Relaxed structures: Ba2SrI6

A uniaxial stress strained Ba2SrI6 along [11-20]. Positive strain is tensile. Indices refer to the conventional cell of the ordered crystal (P-62m). The atoms and the rest of the lattice relaxed, so that the only stress is the imposed one.

Ba2SrI6 (P-62m), relaxed in HSE06 (VASP):
{"group": "P-62m", "cell": {"a": 9.164, "c": 5.045}, "sites": [["Ba", "2c", "1/3", "2/3", 0], ["I", "3f", 0, 0.2504, 0], ["I", "3g", 0, 0.5933, 0.5], ["Sr", "1b", 0, 0, 0.5]]}

Ba2SrI6 (P-62m), relaxed in vdW-DF-cx (SIESTA):
{"group": "P-62m", "cell": {"a": 9.067, "c": 4.939}, "sites": [["Ba", "2c", "1/3", "2/3", 0], ["I", "3f", 0, 0.251, 0], ["I", "3g", 0, 0.595, 0.5], ["Sr", "1b", 0, 0, 0.5]]}

Ba2SrI6 (P-62m), -1.6% uniaxial strain along [11-20], relaxed in HSE06 (VASP):
{"group": "Amm2", "cell": {"a": 5.072, "b": 15.985, "c": 9.017}, "sites": [["Ba", "4d", 0, 0.1667, 0.4983], ["I", "2a", 0, 0, 0.2498], ["I", "2b", 0.5, 0, 0.5946], ["I", "4d", 0, 0.1255, 0.8755], ["I", "4e", 0.5, 0.2029, 0.2058], ["Sr", "2b", 0.5, 0, 0.9964]]}

Ba2SrI6 (P-62m), -1.6% uniaxial strain along [11-20], relaxed in PBEsol (Quantum ESPRESSO):
{"group": "Amm2", "cell": {"a": 4.945, "b": 15.713, "c": 8.877}, "sites": [["Ba", "4d", 0, 0.1668, 0.4988], ["I", "2a", 0, 0, 0.2499], ["I", "2b", 0.5, 0, 0.5949], ["I", "4d", 0, 0.1253, 0.8758], ["I", "4e", 0.5, 0.2026, 0.2044], ["Sr", "2b", 0.5, 0, 0.9972]]}

Ba2SrI6 (P-62m), -1.6% uniaxial strain along [11-20], relaxed in r2SCAN (VASP):
{"group": "Amm2", "cell": {"a": 5.062, "b": 16.032, "c": 9.051}, "sites": [["Ba", "4d", 0, 0.1667, 0.4985], ["I", "2a", 0, 0, 0.2499], ["I", "2b", 0.5, 0, 0.5943], ["I", "4d", 0, 0.1255, 0.8755], ["I", "4e", 0.5, 0.203, 0.2055], ["Sr", "2b", 0.5, 0, 0.9966]]}

Ba2SrI6 (P-62m), -1.6% uniaxial strain along [11-20], relaxed in vdW-DF-cx (SIESTA):
{"group": "Amm2", "cell": {"a": 4.974, "b": 15.778, "c": 8.921}, "sites": [["Ba", "4d", 0, 0.1667, 0.4989], ["I", "2a", 0, 0, 0.2504], ["I", "2b", 0.5, 0, 0.5949], ["I", "4d", 0, 0.1255, 0.8757], ["I", "4e", 0.5, 0.2023, 0.2038], ["Sr", "2b", 0.5, 0, 0.9977]]}

Ba2SrI6 (P-62m), -0.8% uniaxial strain along [11-20], relaxed in HSE06 (VASP):
{"group": "Amm2", "cell": {"a": 5.057, "b": 15.931, "c": 9.091}, "sites": [["Ba", "4d", 0, 0.1667, 0.4991], ["I", "2a", 0, 0, 0.2501], ["I", "2b", 0.5, 0, 0.594], ["I", "4d", 0, 0.1254, 0.8751], ["I", "4e", 0.5, 0.2031, 0.2046], ["Sr", "2b", 0.5, 0, 0.9981]]}

Ba2SrI6 (P-62m), -0.8% uniaxial strain along [11-20], relaxed in PBEsol (Quantum ESPRESSO):
{"group": "Amm2", "cell": {"a": 4.929, "b": 15.67, "c": 8.949}, "sites": [["Ba", "4d", 0, 0.1667, 0.4994], ["I", "2a", 0, 0, 0.2501], ["I", "2b", 0.5, 0, 0.5946], ["I", "4d", 0, 0.1253, 0.8753], ["I", "4e", 0.5, 0.2027, 0.2037], ["Sr", "2b", 0.5, 0, 0.9985]]}

Ba2SrI6 (P-62m), -0.8% uniaxial strain along [11-20], relaxed in r2SCAN (VASP):
{"group": "Amm2", "cell": {"a": 5.047, "b": 15.983, "c": 9.125}, "sites": [["Ba", "4d", 0, 0.1667, 0.4992], ["I", "2a", 0, 0, 0.2501], ["I", "2b", 0.5, 0, 0.5937], ["I", "4d", 0, 0.1253, 0.8751], ["I", "4e", 0.5, 0.2032, 0.2046], ["Sr", "2b", 0.5, 0, 0.9982]]}

Ba2SrI6 (P-62m), -0.8% uniaxial strain along [11-20], relaxed in vdW-DF-cx (SIESTA):
{"group": "Amm2", "cell": {"a": 4.957, "b": 15.74, "c": 8.994}, "sites": [["Ba", "4d", 0, 0.1667, 0.4995], ["I", "2a", 0, 0, 0.2506], ["I", "2b", 0.5, 0, 0.595], ["I", "4d", 0, 0.1255, 0.8751], ["I", "4e", 0.5, 0.2024, 0.2032], ["Sr", "2b", 0.5, 0, 0.9988]]}

Ba2SrI6 (P-62m), +0.8% uniaxial strain along [11-20], relaxed in HSE06 (VASP):
{"group": "Amm2", "cell": {"a": 5.032, "b": 15.819, "c": 9.237}, "sites": [["Ba", "4d", 0, 0.1667, 0.4991], ["I", "2a", 0, 0, 0.7491], ["I", "2b", 0.5, 0, 0.4077], ["I", "4d", 0, 0.1251, 0.1255], ["I", "4e", 0.5, 0.2037, 0.798], ["Sr", "2b", 0.5, 0, 0.9979]]}

Ba2SrI6 (P-62m), +0.8% uniaxial strain along [11-20], relaxed in PBEsol (Quantum ESPRESSO):
{"group": "Amm2", "cell": {"a": 4.9, "b": 15.581, "c": 9.094}, "sites": [["Ba", "4d", 0, 0.1667, 0.4994], ["I", "2a", 0, 0, 0.7491], ["I", "2b", 0.5, 0, 0.4063], ["I", "4d", 0, 0.1251, 0.1257], ["I", "4e", 0.5, 0.203, 0.7981], ["Sr", "2b", 0.5, 0, 0.9983]]}

Ba2SrI6 (P-62m), +0.8% uniaxial strain along [11-20], relaxed in r2SCAN (VASP):
{"group": "Amm2", "cell": {"a": 5.02, "b": 15.881, "c": 9.272}, "sites": [["Ba", "4d", 0, 0.1667, 0.4992], ["I", "2a", 0, 0, 0.7491], ["I", "2b", 0.5, 0, 0.4077], ["I", "4d", 0, 0.1251, 0.1255], ["I", "4e", 0.5, 0.2037, 0.7978], ["Sr", "2b", 0.5, 0, 0.998]]}

Ba2SrI6 (P-62m), +0.8% uniaxial strain along [11-20], relaxed in vdW-DF-cx (SIESTA):
{"group": "Amm2", "cell": {"a": 4.923, "b": 15.668, "c": 9.139}, "sites": [["Ba", "4d", 0, 0.1667, 0.4995], ["I", "2a", 0, 0, 0.7487], ["I", "2b", 0.5, 0, 0.4051], ["I", "4d", 0, 0.1254, 0.126], ["I", "4e", 0.5, 0.2026, 0.7982], ["Sr", "2b", 0.5, 0, 0.9987]]}

Ba2SrI6 (P-62m), +1.6% uniaxial strain along [11-20], relaxed in HSE06 (VASP):
{"group": "Amm2", "cell": {"a": 5.021, "b": 15.761, "c": 9.311}, "sites": [["Ba", "4d", 0, 0.1667, 0.4981], ["I", "2a", 0, 0, 0.7486], ["I", "2b", 0.5, 0, 0.4088], ["I", "4d", 0, 0.1249, 0.1257], ["I", "4e", 0.5, 0.2041, 0.7996], ["Sr", "2b", 0.5, 0, 0.9956]]}

Ba2SrI6 (P-62m), +1.6% uniaxial strain along [11-20], relaxed in PBEsol (Quantum ESPRESSO):
{"group": "Amm2", "cell": {"a": 4.887, "b": 15.534, "c": 9.166}, "sites": [["Ba", "4d", 0, 0.1667, 0.4987], ["I", "2a", 0, 0, 0.7487], ["I", "2b", 0.5, 0, 0.4069], ["I", "4d", 0, 0.125, 0.1261], ["I", "4e", 0.5, 0.2033, 0.7992], ["Sr", "2b", 0.5, 0, 0.9965]]}

Ba2SrI6 (P-62m), +1.6% uniaxial strain along [11-20], relaxed in r2SCAN (VASP):
{"group": "Amm2", "cell": {"a": 5.008, "b": 15.828, "c": 9.346}, "sites": [["Ba", "4d", 0, 0.1667, 0.4984], ["I", "2a", 0, 0, 0.7487], ["I", "2b", 0.5, 0, 0.4087], ["I", "4d", 0, 0.1249, 0.1258], ["I", "4e", 0.5, 0.204, 0.7992], ["Sr", "2b", 0.5, 0, 0.9958]]}

Ba2SrI6 (P-62m), +1.6% uniaxial strain along [11-20], relaxed in vdW-DF-cx (SIESTA):
{"group": "Amm2", "cell": {"a": 4.908, "b": 15.63, "c": 9.212}, "sites": [["Ba", "4d", 0, 0.1667, 0.499], ["I", "2a", 0, 0, 0.7483], ["I", "2b", 0.5, 0, 0.4053], ["I", "4d", 0, 0.1254, 0.1265], ["I", "4e", 0.5, 0.2028, 0.7991], ["Sr", "2b", 0.5, 0, 0.9972]]}

Ba2SrI6 (P-62m), +1.6% uniaxial strain along [11-20], other dimensions held, relaxed in HSE06 (VASP):
{"group": "Amm2", "cell": {"a": 5.044, "b": 15.872, "c": 9.311}, "sites": [["Ba", "4d", 0, 0.1667, 0.4986], ["I", "2a", 0, 0, 0.7489], ["I", "2b", 0.5, 0, 0.4084], ["I", "4d", 0, 0.125, 0.1255], ["I", "4e", 0.5, 0.204, 0.7988], ["Sr", "2b", 0.5, 0, 0.9968]]}

Ba2SrI6 (P-62m), +1.6% uniaxial strain along [11-20], other dimensions held, relaxed in PBEsol (Quantum ESPRESSO):
{"group": "Amm2", "cell": {"a": 4.914, "b": 15.626, "c": 9.166}, "sites": [["Ba", "4d", 0, 0.1667, 0.499], ["I", "2a", 0, 0, 0.7489], ["I", "2b", 0.5, 0, 0.4068], ["I", "4d", 0, 0.1251, 0.1258], ["I", "4e", 0.5, 0.2032, 0.7987], ["Sr", "2b", 0.5, 0, 0.9973]]}

Ba2SrI6 (P-62m), +1.6% uniaxial strain along [11-20], other dimensions held, relaxed in r2SCAN (VASP):
{"group": "Amm2", "cell": {"a": 5.032, "b": 15.932, "c": 9.346}, "sites": [["Ba", "4d", 0, 0.1667, 0.4988], ["I", "2a", 0, 0, 0.7489], ["I", "2b", 0.5, 0, 0.4083], ["I", "4d", 0, 0.125, 0.1256], ["I", "4e", 0.5, 0.2039, 0.7985], ["Sr", "2b", 0.5, 0, 0.997]]}

Ba2SrI6 (P-62m), +1.6% uniaxial strain along [11-20], other dimensions held, relaxed in vdW-DF-cx (SIESTA):
{"group": "Amm2", "cell": {"a": 4.94, "b": 15.704, "c": 9.212}, "sites": [["Ba", "4d", 0, 0.1667, 0.4992], ["I", "2a", 0, 0, 0.7486], ["I", "2b", 0.5, 0, 0.4054], ["I", "4d", 0, 0.1254, 0.1262], ["I", "4e", 0.5, 0.2028, 0.7987], ["Sr", "2b", 0.5, 0, 0.9978]]}
